Relaxed structures from a DFT study of Ag on Ti's site in TiO2 (I41/amd)

They can include metastable forms and reference structures, such as a clean host or a free molecule. Learned potentials proposed many of the starting structures, and made any amorphous part.

A periodic cell (AgO48Ti23, charge -3), relaxed in r2SCAN:
72
Lattice="0 0 9.58 -7.5551 7.5551 0 -9.4438 -1.8888 4.79" pbc="T T T"
Ti -7.55 6.599 1.145
Ti -3.791 2.842 1.25
O -5.693 2.84 1.639
O -9.445 6.594 1.579
O -7.583 2.893 3.176
O -11.34 6.66 3.179
O -7.542 6.689 3.17
O -3.863 2.851 3.288
Ti -5.661 -0.938 3.594
Ti -9.445 2.78 3.557
Ti -5.676 2.818 3.619
Ti -9.426 6.616 3.568
O -9.454 4.809 3.898
O -5.734 0.932 4.015
O -1.953 0.974 4.01
O -13.222 4.719 4.001
O -5.716 4.731 4.007
O -9.423 -1.102 5.435
O -9.47 2.996 5.434
O -9.458 6.639 5.547
O -5.638 -0.953 5.581
O -13.245 2.844 5.581
O -5.66 2.834 5.604
Ti -9.452 4.74 5.933
Ti -5.654 0.939 6.041
Ag -9.443 0.95 5.984
Ti -1.887 0.953 5.988
Ti -13.222 4.723 5.987
Ti -5.669 4.723 5.986
O -3.752 0.936 6.428
O -15.101 4.698 6.394
O -7.557 4.741 6.37
O -11.344 4.753 6.396
O -7.395 0.909 6.542
O -11.491 0.953 6.54
O -1.857 0.884 7.963
O -9.452 4.645 7.958
O -13.219 4.72 7.973
O -5.655 4.666 7.967
O -5.576 0.943 8.075
Ti -11.297 0.942 8.417
Ti -7.6 0.939 8.418
O -9.444 0.952 8.428
Ti -3.767 0.951 8.41
Ti -15.116 4.72 8.382
Ti -11.321 4.719 8.381
Ti -7.566 4.707 8.356
O -7.542 6.521 8.691
O -7.488 -0.964 8.808
O -7.497 2.803 8.802
O -3.702 2.843 8.811
O -11.396 2.852 8.805
O -11.281 6.599 8.797
O -7.54 4.697 10.338
O -3.794 0.944 10.396
O -15.08 4.709 10.369
O -11.365 4.738 10.368
O -7.492 0.931 10.455
O -11.39 0.961 10.453
Ti -7.554 -0.943 10.78
Ti -11.337 2.838 10.777
Ti -7.56 2.832 10.777
Ti -11.332 6.614 10.78
O -9.429 -1.014 11.099
O -9.46 2.897 11.102
O -5.652 -0.969 11.188
O -13.237 2.856 11.185
O -11.351 2.897 12.748
O -7.535 -1.005 12.751
Ti -9.439 -0.917 13.139
O -9.452 0.939 13.117
Ti -13.222 2.82 13.172

A periodic cell (AgO48Ti23, charge -1, atomic moments summing to 1.9 μB), relaxed in r2SCAN:
72
Lattice="0 0 9.58 -7.5551 7.5551 0 -9.4438 -1.8888 4.79" pbc="T T T"
Ti -3.81 2.836 1.19
Ti -7.554 6.585 1.203
O -5.685 2.835 1.612
O -9.452 6.595 1.603
O -3.819 2.841 3.222
O -7.563 2.862 3.179
O -11.339 6.628 3.185
O -7.552 6.645 3.182
Ti -5.668 -0.948 3.593
Ti -9.444 2.845 3.579
Ti -5.674 2.838 3.602
Ti -9.449 6.618 3.584
O -9.445 0.941 3.831
O -5.695 0.94 4.003
O -1.926 0.953 4.007
O -13.218 4.719 3.997
O -5.689 4.728 4.001
O -9.441 4.762 3.962
O -9.43 -1.058 5.506
O -9.465 2.949 5.507
O -5.656 -0.951 5.576
O -13.24 2.842 5.575
O -5.644 2.841 5.582
O -9.442 6.629 5.573
Ag -9.448 0.948 5.988
Ti -5.639 0.942 5.982
Ti -1.88 0.957 5.99
Ti -13.221 4.722 5.988
Ti -5.665 4.724 5.987
Ti -9.445 4.754 5.994
O -3.763 0.944 6.403
O -15.103 4.699 6.402
O -7.55 4.743 6.393
O -11.343 4.756 6.402
O -11.449 0.936 6.468
O -7.442 0.957 6.468
O -5.621 0.93 8.012
O -1.877 0.909 7.968
O -13.219 4.715 7.98
O -9.443 4.678 7.971
O -5.656 4.694 7.975
O -9.441 0.945 8.147
Ti -11.349 0.943 8.396
Ti -7.537 0.94 8.396
Ti -3.768 0.935 8.391
Ti -15.108 4.723 8.383
Ti -11.332 4.717 8.384
Ti -7.548 4.71 8.375
O -7.514 -0.956 8.797
O -11.364 2.84 8.798
O -7.513 2.821 8.798
O -3.74 2.833 8.794
O -11.301 6.6 8.791
O -7.549 6.567 8.751
O -7.542 0.937 10.403
O -3.805 0.938 10.372
O -11.353 0.954 10.402
O -15.104 4.718 10.371
O -11.348 4.728 10.372
O -7.56 4.707 10.362
Ti -7.55 -0.949 10.777
Ti -11.338 2.839 10.777
Ti -7.567 2.824 10.776
Ti -11.334 6.61 10.777
O -9.436 -0.953 11.151
O -5.662 -0.951 11.184
O -13.229 2.85 11.183
O -9.454 2.849 11.152
O -7.543 -0.985 12.756
O -11.34 2.865 12.755
Ti -9.439 -0.964 13.157
Ti -13.217 2.833 13.171

A periodic cell (AgO48Ti23, charge +1), relaxed in r2SCAN:
72
Lattice="0 0 9.58 -7.5551 7.5551 0 -9.4438 -1.8888 4.79" pbc="T T T"
Ti -3.844 2.838 1.13
Ti -7.554 6.557 1.264
O -5.678 2.829 1.583
O -9.458 6.599 1.625
O -7.546 2.835 3.178
O -3.774 2.837 3.157
O -11.339 6.602 3.191
O -7.561 6.605 3.2
Ti -5.674 -0.96 3.59
Ti -9.45 2.883 3.581
Ti -5.682 2.854 3.591
Ti -9.472 6.623 3.595
O -9.445 0.942 4.003
O -5.661 0.947 3.982
O -1.9 0.935 4.007
O -13.216 4.72 3.992
O -9.43 4.717 4.032
O -5.669 4.727 3.995
O -9.435 -1.003 5.567
O -5.665 -0.949 5.567
O -13.235 2.841 5.567
O -5.643 2.845 5.56
O -9.463 2.894 5.567
O -9.431 6.623 5.601
Ti -5.608 0.941 5.921
Ag -9.448 0.95 5.989
Ti -1.869 0.966 5.992
Ti -13.221 4.722 5.987
Ti -5.669 4.722 5.988
Ti -9.445 4.786 6.054
O -11.392 0.925 6.407
O -3.771 0.946 6.378
O -7.497 0.973 6.408
O -15.104 4.708 6.408
O -7.545 4.741 6.416
O -11.341 4.751 6.408
O -9.44 0.947 7.975
O -5.664 0.932 7.952
O -1.892 0.93 7.97
O -13.219 4.712 7.984
O -9.435 4.708 7.993
O -5.655 4.718 7.98
Ti -11.388 0.945 8.392
Ti -7.497 0.932 8.39
Ti -3.764 0.922 8.378
Ti -15.095 4.725 8.385
Ti -11.344 4.714 8.387
Ti -7.529 4.703 8.39
O -7.537 -0.95 8.789
O -11.338 2.832 8.793
O -7.529 2.837 8.797
O -3.767 2.827 8.772
O -11.321 6.601 8.785
O -7.553 6.61 8.812
O -11.327 0.95 10.365
O -7.583 0.94 10.361
O -3.804 0.936 10.35
O -15.118 4.724 10.375
O -11.34 4.724 10.375
O -7.569 4.715 10.389
Ti -7.54 -0.961 10.777
Ti -11.349 2.849 10.775
Ti -7.577 2.813 10.774
Ti -11.332 6.613 10.774
O -9.44 -0.918 11.193
O -5.669 -0.935 11.18
O -13.224 2.841 11.179
O -9.45 2.825 11.191
O -7.55 -0.963 12.763
O -11.332 2.842 12.762
Ti -9.435 -1.004 13.163
Ti -13.212 2.847 13.167

A periodic cell (AgO48Ti23, charge +3), relaxed in r2SCAN:
72
Lattice="0 0 9.58 -7.5551 7.5551 0 -9.4438 -1.8888 4.79" pbc="T T T"
Ti -3.896 2.855 1.138
Ti -7.518 6.428 1.279
O -5.716 2.863 1.606
O -9.384 6.826 1.591
O -7.6 2.759 3.179
O -3.82 2.82 3.198
O -11.294 6.607 3.155
O -7.537 6.553 3.22
Ti -5.629 -0.971 3.565
Ti -5.738 2.814 3.598
Ti -9.493 2.947 3.574
Ti -9.427 6.684 3.588
O -9.585 0.914 4.021
O -5.617 0.925 3.963
O -1.815 0.99 4.004
O -13.214 4.727 3.987
O -5.671 4.685 4.029
O -9.431 4.76 3.986
O -9.422 2.957 5.531
O -5.604 -0.971 5.568
O -13.23 2.833 5.558
O -5.871 2.773 5.594
O -9.47 6.659 5.576
O -8.695 -0.788 5.861
Ti -5.485 0.906 5.905
Ti -1.839 0.999 5.97
Ag -9.552 1.051 5.989
Ti -13.198 4.699 5.987
Ti -5.697 4.661 6
Ti -9.465 4.838 6.043
O -7.717 0.19 6.13
O -3.752 1.002 6.343
O -11.459 0.929 6.443
O -15.086 4.661 6.404
O -11.331 4.727 6.415
O -7.569 4.8 6.442
O -5.809 0.951 7.802
O -1.919 0.938 7.97
O -9.419 1.092 7.957
O -13.227 4.716 7.982
O -9.449 4.791 8.001
O -5.694 4.775 7.998
Ti -3.776 0.947 8.382
Ti -11.449 0.997 8.4
Ti -15.085 4.681 8.408
Ti -11.353 4.743 8.399
Ti -7.558 4.721 8.383
Ti -7.571 0.908 8.486
O -7.575 -0.974 8.802
O -3.852 2.837 8.761
O -11.376 2.862 8.8
O -7.545 2.862 8.795
O -11.386 6.637 8.767
O -7.565 6.75 8.96
O -3.855 0.96 10.323
O -7.565 0.92 10.352
O -11.324 0.968 10.375
O -15.097 4.69 10.392
O -7.622 4.696 10.423
O -11.279 4.757 10.386
Ti -7.463 -1.038 10.776
Ti -7.608 2.782 10.792
Ti -11.369 2.872 10.778
Ti -11.272 6.643 10.766
O -9.421 -0.936 11.203
O -5.635 -0.948 11.161
O -13.257 2.778 11.17
O -9.469 2.819 11.18
O -7.527 -0.934 12.752
O -11.361 2.869 12.755
Ti -9.41 -0.931 13.068
Ti -13.242 2.854 13.156

A periodic cell (AgO48Ti23, charge +3, atomic moments summing to 1.8 μB), relaxed in r2SCAN:
72
Lattice="0 0 9.58 -7.5551 7.5551 0 -9.4438 -1.8888 4.79" pbc="T T T"
Ti -3.866 2.854 1.147
Ti -7.534 6.431 1.265
O -5.703 2.897 1.617
O -9.405 6.817 1.578
O -7.586 2.834 3.173
O -3.803 2.833 3.216
O -7.532 6.584 3.211
O -11.308 6.657 3.151
Ti -9.485 2.975 3.536
Ti -5.635 -0.959 3.573
Ti -5.717 2.833 3.592
Ti -9.432 6.694 3.564
O -9.465 0.925 3.962
O -5.676 0.944 3.964
O -1.785 1.003 3.999
O -13.207 4.726 3.994
O -5.655 4.699 4.042
O -9.456 4.796 3.956
O -9.404 2.986 5.49
O -5.602 -0.943 5.551
O -13.133 2.824 5.567
O -5.882 2.793 5.602
O -9.493 6.679 5.562
Ti -5.469 0.949 5.905
Ti -1.851 1.02 5.939
Ag -9.487 1.119 5.916
Ti -13.208 4.695 5.983
Ti -5.692 4.683 6.016
Ti -9.465 4.858 6.021
O -8.925 -0.811 6.058
O -3.749 1.05 6.339
O -15.093 4.541 6.403
O -11.331 4.743 6.403
O -7.571 4.825 6.436
O -7.717 -0.483 6.451
O -11.468 0.71 6.459
O -5.85 0.924 7.774
O -9.37 1.147 7.919
O -1.93 0.972 7.965
O -13.226 4.761 7.973
O -9.444 4.8 7.986
O -5.687 4.794 8.007
Ti -11.402 1.005 8.369
Ti -3.789 0.954 8.379
Ti -15.082 4.672 8.401
Ti -7.559 4.735 8.378
Ti -11.346 4.756 8.382
Ti -7.591 0.945 8.548
O -3.878 2.838 8.765
O -11.366 2.869 8.775
O -7.5 2.879 8.806
O -11.368 6.647 8.75
O -7.587 -0.962 8.85
O -7.557 6.774 8.95
O -3.918 0.959 10.307
O -7.572 0.942 10.403
O -11.3 0.985 10.36
O -15.084 4.689 10.398
O -7.67 4.704 10.397
O -11.303 4.765 10.372
Ti -7.459 -1.041 10.79
Ti -7.589 2.819 10.804
Ti -11.365 2.874 10.761
Ti -11.288 6.645 10.756
O -9.432 -0.955 11.164
O -5.641 -0.952 11.166
O -13.249 2.775 11.177
O -9.469 2.853 11.158
O -11.351 2.847 12.746
O -7.54 -0.957 12.768
Ti -9.44 -0.924 13.003
Ti -13.229 2.851 13.154

A periodic cell (AgO48Ti23, charge -2, atomic moments summing to 1 μB), relaxed in r2SCAN:
72
Lattice="0 0 9.58 -7.5551 7.5551 0 -9.4438 -1.8888 4.79" pbc="T T T"
Ti -3.783 2.839 1.222
Ti -7.553 6.617 1.166
O -5.67 2.85 1.616
O -9.445 6.601 1.593
O -3.831 2.839 3.241
O -7.563 2.884 3.169
O -11.339 6.639 3.183
O -7.547 6.679 3.174
Ti -9.435 2.784 3.542
Ti -5.666 -0.944 3.589
Ti -5.656 2.828 3.602
Ti -9.435 6.597 3.582
O -9.436 4.774 3.935
O -5.723 0.936 4.008
O -1.948 0.954 4.014
O -13.221 4.719 4.002
O -5.699 4.729 4.001
O -9.421 -1.046 5.457
O -9.466 2.936 5.46
O -5.66 -0.949 5.579
O -13.232 2.84 5.579
O -5.65 2.835 5.588
O -9.457 6.616 5.565
Ag -9.446 0.946 6.039
Ti -5.665 0.941 6.012
Ti -1.896 0.938 5.988
Ti -13.223 4.723 5.987
Ti -9.45 4.72 5.956
Ti -5.671 4.722 5.986
O -3.777 0.927 6.407
O -15.105 4.703 6.395
O -11.341 4.747 6.395
O -7.558 4.737 6.382
O -11.434 0.94 6.513
O -7.455 0.945 6.514
O -5.609 0.94 8.031
O -1.878 0.89 7.956
O -9.449 4.647 7.961
O -13.22 4.72 7.972
O -5.657 4.685 7.971
Ti -11.296 0.932 8.44
Ti -3.783 0.944 8.394
O -9.441 0.952 8.417
Ti -7.585 0.95 8.44
Ti -15.113 4.723 8.383
Ti -11.326 4.716 8.383
Ti -7.56 4.73 8.37
O -7.561 6.554 8.727
O -7.494 -0.958 8.805
O -11.395 2.845 8.805
O -7.497 2.821 8.807
O -3.712 2.839 8.801
O -11.295 6.6 8.793
O -7.486 0.937 10.449
O -3.799 0.945 10.379
O -11.398 0.953 10.446
O -15.091 4.71 10.368
O -11.354 4.736 10.369
O -7.541 4.72 10.356
Ti -7.553 -0.946 10.778
Ti -11.339 2.839 10.778
Ti -7.553 2.844 10.776
Ti -11.331 6.613 10.778
O -9.438 -0.995 11.103
O -9.452 2.88 11.105
O -5.653 -0.967 11.186
O -13.238 2.858 11.184
O -7.541 -1.005 12.747
O -11.344 2.893 12.746
Ti -9.448 -0.904 13.121
O -9.45 0.941 13.171
Ti -13.219 2.828 13.168

A periodic cell (AgO48Ti23, atomic moments summing to 1 μB), relaxed in r2SCAN:
72
Lattice="0 0 9.58 -7.5551 7.5551 0 -9.4438 -1.8888 4.79" pbc="T T T"
Ti -3.832 2.832 1.16
Ti -7.553 6.561 1.227
O -5.686 2.83 1.599
O -9.458 6.587 1.607
O -7.563 2.828 3.183
O -3.808 2.841 3.194
O -11.341 6.622 3.186
O -7.555 6.625 3.183
Ti -5.674 -0.957 3.59
Ti -5.695 2.844 3.6
Ti -9.451 2.884 3.604
Ti -9.459 6.627 3.58
O -9.443 0.936 4.038
O -5.672 0.939 3.995
O -1.908 0.951 3.997
O -13.216 4.714 3.992
O -5.686 4.721 3.998
O -9.439 4.751 3.966
O -9.424 -1.078 5.537
O -9.479 2.959 5.534
O -5.673 -0.955 5.57
O -13.224 2.836 5.57
O -5.641 2.839 5.571
O -9.425 6.633 5.571
Ag -9.447 0.942 6.033
Ti -5.617 0.935 5.951
Ti -1.865 0.959 5.984
Ti -13.22 4.716 5.988
Ti -5.664 4.72 5.989
Ti -9.443 4.77 6.02
O -11.424 0.917 6.433
O -3.762 0.939 6.39
O -7.466 0.966 6.433
O -15.101 4.673 6.403
O -7.545 4.736 6.398
O -11.343 4.773 6.406
O -9.44 0.943 8.003
O -5.633 0.92 7.986
O -1.878 0.923 7.972
O -13.22 4.708 7.982
O -9.439 4.688 7.975
O -5.653 4.689 7.974
Ti -11.402 0.943 8.381
Ti -7.483 0.927 8.379
Ti -3.747 0.921 8.389
Ti -15.104 4.719 8.38
Ti -11.337 4.711 8.382
Ti -7.538 4.691 8.374
O -7.529 -0.961 8.786
O -11.345 2.834 8.787
O -7.523 2.813 8.789
O -3.761 2.824 8.786
O -11.307 6.597 8.789
O -7.544 6.568 8.756
O -11.342 0.95 10.37
O -7.562 0.93 10.368
O -3.806 0.931 10.362
O -15.117 4.719 10.373
O -11.34 4.718 10.373
O -7.579 4.692 10.361
Ti -7.55 -0.957 10.775
Ti -11.336 2.837 10.773
Ti -7.582 2.811 10.77
Ti -11.335 6.604 10.777
O -5.671 -0.954 11.181
O -9.438 -0.918 11.182
O -13.221 2.845 11.18
O -9.452 2.813 11.178
O -7.55 -0.967 12.761
O -11.332 2.834 12.759
Ti -9.433 -1.011 13.185
Ti -13.211 2.834 13.166

A periodic cell (AgO48Ti23, charge +2, atomic moments summing to 0.9 μB), relaxed in r2SCAN:
72
Lattice="0 0 9.58 -7.5551 7.5551 0 -9.4438 -1.8888 4.79" pbc="T T T"
Ti -3.858 2.836 1.172
Ti -7.502 6.46 1.264
O -5.72 2.845 1.622
O -9.387 6.822 1.578
O -11.302 6.642 3.14
O -7.61 2.815 3.173
O -3.847 2.833 3.244
O -7.533 6.582 3.216
Ti -9.492 2.984 3.548
Ti -5.619 -0.988 3.565
Ti -5.742 2.808 3.606
Ti -9.422 6.7 3.567
O -9.502 0.94 3.945
O -5.703 0.913 3.973
O -1.82 0.999 4.007
O -13.235 4.706 3.98
O -5.688 4.689 4.034
O -9.447 4.805 3.95
O -5.482 -0.998 5.531
O -9.493 3.001 5.489
O -13.192 2.817 5.57
O -5.881 2.763 5.602
O -9.489 6.67 5.567
Ti -5.535 0.876 5.916
Ag -9.476 1.104 5.919
O -8.679 -0.71 5.956
Ti -1.874 1.005 5.976
Ti -13.189 4.687 5.983
Ti -5.702 4.653 6.002
Ti -9.464 4.842 6.024
O -3.781 1.015 6.341
O -7.57 0.04 6.434
O -15.073 4.659 6.407
O -11.325 4.713 6.426
O -7.577 4.793 6.438
O -11.493 0.783 6.455
O -5.806 0.959 7.821
O -9.419 1.131 7.942
O -1.933 0.964 7.966
O -13.225 4.726 7.984
O -9.444 4.804 8
O -5.699 4.773 8
Ti -11.436 0.983 8.358
Ti -3.8 0.955 8.372
Ti -15.084 4.678 8.41
Ti -11.346 4.738 8.397
Ti -7.563 4.717 8.391
Ti -7.613 0.894 8.465
O -7.582 -0.99 8.845
O -3.854 2.834 8.772
O -11.381 2.856 8.784
O -7.538 2.867 8.794
O -11.372 6.637 8.753
O -7.562 6.79 8.969
O -3.906 0.946 10.313
O -7.591 0.921 10.359
O -11.318 0.967 10.373
O -15.095 4.677 10.403
O -7.604 4.716 10.415
O -11.298 4.752 10.378
Ti -11.278 6.643 10.749
Ti -7.465 -1.04 10.779
Ti -7.59 2.78 10.786
Ti -11.365 2.85 10.762
O -9.434 -0.951 11.186
O -5.638 -0.965 11.155
O -13.262 2.758 11.172
O -9.471 2.85 11.152
O -11.365 2.866 12.741
O -7.528 -0.955 12.754
Ti -9.406 -0.897 13.036
Ti -13.241 2.831 13.154

A periodic cell (AgO48Ti23, charge +2, atomic moments summing to 0.9 μB), relaxed in r2SCAN:
72
Lattice="0 0 9.58 -7.5551 7.5551 0 -9.4438 -1.8888 4.79" pbc="T T T"
Ti -4.065 2.859 0.942
Ti -7.554 6.554 1.239
O -9.445 6.6 1.627
O -5.753 2.809 1.665
O -3.411 2.711 2.959
O -11.318 6.648 3.19
O -7.553 6.567 3.2
O -7.647 2.817 3.26
Ti -5.645 -0.89 3.577
Ti -9.578 2.883 3.631
Ti -5.906 2.862 3.621
Ti -9.446 6.606 3.6
O -9.55 0.934 3.921
O -5.553 1.006 3.971
O -9.47 4.732 4.023
O -5.617 4.709 3.951
O -13.226 4.774 3.972
O -1.81 0.937 4.056
O -13.388 2.871 5.516
O -9.489 -1.016 5.554
O -5.638 -0.917 5.555
O -9.621 2.854 5.58
O -5.659 2.86 5.557
O -9.465 6.593 5.614
Ag -9.513 0.91 5.884
Ti -1.85 0.878 6.048
Ti -5.597 0.967 5.954
Ti -9.472 4.733 6.032
Ti -5.7 4.736 5.963
Ti -13.236 4.767 5.978
O -7.396 1.005 6.445
O -3.729 0.985 6.399
O -11.368 4.732 6.417
O -7.584 4.69 6.378
O -15.112 4.779 6.404
O -11.868 1.306 6.781
O -9.408 0.925 7.915
O -5.704 4.741 7.938
O -5.607 0.907 8.016
O -1.859 0.882 7.998
O -13.227 4.708 7.979
O -9.464 4.696 7.989
Ti -7.435 0.926 8.352
Ti -3.712 0.894 8.363
Ti -15.102 4.737 8.377
Ti -11.37 4.716 8.397
Ti -7.578 4.708 8.369
Ti -11.075 0.928 8.661
O -3.848 2.854 8.69
O -7.528 -0.941 8.792
O -7.54 2.824 8.809
O -11.315 6.601 8.797
O -7.532 6.577 8.791
O -11.327 2.84 8.876
O -3.717 0.989 10.34
O -7.633 0.941 10.373
O -15.118 4.721 10.358
O -7.565 4.704 10.374
O -11.369 4.759 10.406
O -11.217 0.946 10.502
Ti -7.678 2.807 10.737
Ti -7.537 -0.943 10.774
Ti -11.394 2.916 10.808
Ti -11.316 6.646 10.785
O -9.411 -1.006 11.204
O -5.652 -0.879 11.174
O -13.253 2.853 11.159
O -9.484 2.892 11.223
O -7.529 -0.893 12.78
O -11.404 2.877 12.792
Ti -13.292 2.938 13.136
Ti -9.389 -1.023 13.174

A periodic cell (AgO48Ti23, charge +2, atomic moments summing to 2.7 μB), relaxed in r2SCAN:
72
Lattice="0 0 9.58 -7.5551 7.5551 0 -9.4438 -1.8888 4.79" pbc="T T T"
Ti -4.124 2.859 0.874
Ti -7.55 6.574 1.216
O -9.45 6.608 1.615
O -5.763 2.833 1.678
O -3.38 2.761 2.955
O -7.549 6.59 3.195
O -11.321 6.653 3.18
O -7.669 2.824 3.264
Ti -5.652 -0.894 3.573
Ti -9.595 2.862 3.632
Ti -5.947 2.857 3.641
Ti -9.442 6.605 3.591
O -9.533 0.939 3.838
O -5.54 1.011 3.967
O -1.849 0.966 4.048
O -9.469 4.75 3.986
O -5.595 4.695 3.954
O -13.231 4.771 3.975
O -9.484 -1.052 5.531
O -13.304 2.846 5.527
O -9.641 2.91 5.549
O -5.652 -0.91 5.551
O -5.712 2.851 5.57
O -9.481 6.604 5.59
Ag -9.369 0.928 5.933
Ti -1.831 0.857 6.044
Ti -5.573 0.964 5.953
Ti -9.478 4.72 6.002
Ti -5.715 4.74 5.969
Ti -13.236 4.775 5.982
O -3.734 1.001 6.375
O -7.595 4.709 6.373
O -15.106 4.751 6.396
O -11.374 4.768 6.414
O -7.41 0.984 6.501
O -11.892 1.097 6.792
O -5.709 4.763 7.939
O -5.603 0.88 7.975
O -1.87 0.879 7.988
O -13.227 4.712 7.97
O -9.473 4.651 7.985
O -9.343 0.966 8.094
Ti -3.722 0.881 8.344
Ti -7.432 0.926 8.437
Ti -15.108 4.734 8.377
Ti -11.364 4.721 8.385
Ti -7.595 4.726 8.369
O -3.915 2.85 8.644
Ti -10.995 0.942 8.749
O -7.506 -0.952 8.813
O -7.481 2.828 8.829
O -11.308 6.6 8.788
O -7.557 6.571 8.76
O -11.385 2.819 8.858
O -3.74 0.999 10.33
O -7.599 0.942 10.419
O -15.111 4.709 10.355
O -7.566 4.71 10.369
O -11.386 4.762 10.391
O -11.173 0.954 10.562
Ti -7.69 2.838 10.743
Ti -7.537 -0.952 10.788
Ti -11.399 2.93 10.815
Ti -11.312 6.639 10.787
O -9.409 -1.036 11.187
O -5.651 -0.89 11.176
O -13.262 2.837 11.156
O -9.495 2.936 11.198
O -7.527 -0.901 12.784
O -11.418 2.879 12.778
Ti -13.305 2.95 13.121
Ti -9.404 -0.988 13.182

A periodic cell (AgO48Ti23, charge -3), relaxed in r2SCAN:
72
Lattice="0 0 9.58 -7.5551 7.5551 0 -9.4438 -1.8888 4.79" pbc="T T T"
Ti -7.545 6.604 1.145
Ti -3.762 2.856 1.264
O -5.677 2.86 1.641
O -9.438 6.616 1.579
O -7.573 2.882 3.193
O -11.336 6.659 3.184
O -7.534 6.722 3.167
O -3.842 2.88 3.281
Ti -5.66 -0.917 3.597
Ti -9.442 2.804 3.557
Ti -5.659 2.842 3.615
Ti -9.422 6.639 3.568
O -9.396 4.833 3.895
O -5.703 0.954 4.02
O -1.943 0.995 4.017
O -13.223 4.743 4.01
O -5.714 4.751 4.004
O -9.384 -1.102 5.432
O -9.564 3.034 5.427
O -9.468 6.654 5.547
O -5.661 -0.929 5.59
O -13.212 2.859 5.59
O -5.635 2.854 5.601
Ag -9.407 0.97 5.849
Ti -9.444 4.764 5.939
Ti -5.643 0.961 6.046
Ti -1.88 0.972 5.986
Ti -13.215 4.742 5.994
Ti -5.654 4.738 5.987
O -3.743 0.968 6.43
O -15.09 4.699 6.399
O -7.548 4.737 6.37
O -11.341 4.813 6.405
O -11.46 0.934 6.536
O -7.385 0.994 6.549
O -1.859 0.893 7.968
O -13.215 4.733 7.981
O -9.446 4.655 7.96
O -5.646 4.69 7.97
O -5.573 0.943 8.078
Ti -11.265 0.963 8.403
O -9.426 0.96 8.368
Ti -7.583 0.961 8.412
Ti -3.76 0.97 8.416
Ti -15.111 4.742 8.383
Ti -11.318 4.737 8.382
Ti -7.559 4.723 8.356
O -7.553 6.534 8.686
O -7.478 -0.941 8.812
O -7.482 2.823 8.817
O -11.378 2.869 8.804
O -3.688 2.864 8.814
O -11.272 6.62 8.803
O -7.52 4.712 10.344
O -3.794 0.96 10.399
O -15.068 4.722 10.37
O -11.37 4.754 10.368
O -7.511 0.948 10.463
O -11.349 0.977 10.457
Ti -7.555 -0.925 10.78
Ti -7.547 2.846 10.788
Ti -11.321 2.854 10.779
Ti -11.329 6.626 10.782
O -9.423 -1.028 11.1
O -9.446 2.952 11.103
O -5.649 -0.943 11.193
O -13.224 2.861 11.188
O -11.347 2.938 12.744
O -7.534 -0.976 12.756
O -9.471 0.958 13.032
Ti -9.436 -0.896 13.14
Ti -13.212 2.84 13.179

A periodic cell (AgO48Ti23, charge -3), relaxed in r2SCAN:
72
Lattice="0 0 9.58 -7.5551 7.5551 0 -9.4438 -1.8888 4.79" pbc="T T T"
Ti -7.51 6.581 1.138
Ti -3.819 2.865 1.255
O -5.692 2.868 1.641
O -9.394 6.712 1.589
O -7.579 2.869 3.182
O -7.54 6.636 3.179
O -11.321 6.655 3.177
O -3.88 2.664 3.274
Ti -5.66 -0.94 3.568
O -9.398 0.882 3.617
Ti -5.688 2.798 3.638
Ti -9.416 6.605 3.616
Ti -9.425 2.712 3.661
O -9.462 4.755 3.937
O -5.799 0.906 4.024
O -1.905 0.969 4.014
O -13.169 4.734 3.992
O -5.654 4.705 4.013
O -8.858 -1.194 5.333
O -13.361 2.857 5.534
O -9.418 2.853 5.497
O -5.712 -0.966 5.587
O -5.671 2.823 5.619
O -9.474 6.602 5.571
Ti -9.469 4.627 5.922
Ag -10.024 0.326 5.98
Ti -1.912 0.929 5.992
Ti -13.225 4.717 5.987
Ti -5.669 4.724 5.991
Ti -5.767 0.92 6.053
O -3.786 0.921 6.403
O -15.081 4.55 6.447
O -11.352 4.69 6.386
O -7.569 4.74 6.364
O -7.535 0.984 6.483
O -11.571 1.457 6.625
O -9.483 4.573 7.949
O -5.635 0.914 8.032
O -1.871 0.935 7.96
O -5.69 4.737 7.971
O -13.208 4.783 7.98
O -9.504 1.002 8.345
Ti -7.67 0.965 8.327
Ti -7.595 4.707 8.347
Ti -3.785 0.965 8.362
Ti -15.106 4.706 8.386
Ti -11.328 4.721 8.407
Ti -11.339 0.991 8.461
O -7.747 6.523 8.706
O -7.549 -0.95 8.753
O -7.512 2.82 8.802
O -3.763 2.844 8.795
O -11.27 6.621 8.796
O -11.492 2.881 8.89
O -7.54 4.704 10.342
O -7.521 0.939 10.428
O -3.702 0.988 10.384
O -15.068 4.705 10.351
O -11.292 4.763 10.401
O -11.4 0.96 10.467
Ti -7.53 -0.919 10.716
Ti -11.314 2.847 10.835
Ti -7.579 2.824 10.778
Ti -11.282 6.648 10.775
O -9.426 -1.015 11.088
O -5.616 -0.903 11.148
O -9.451 2.867 11.123
O -13.238 2.872 11.206
O -7.505 -1.097 12.655
O -11.342 2.835 12.796
Ti -9.392 -0.957 13.081
Ti -13.232 2.835 13.176
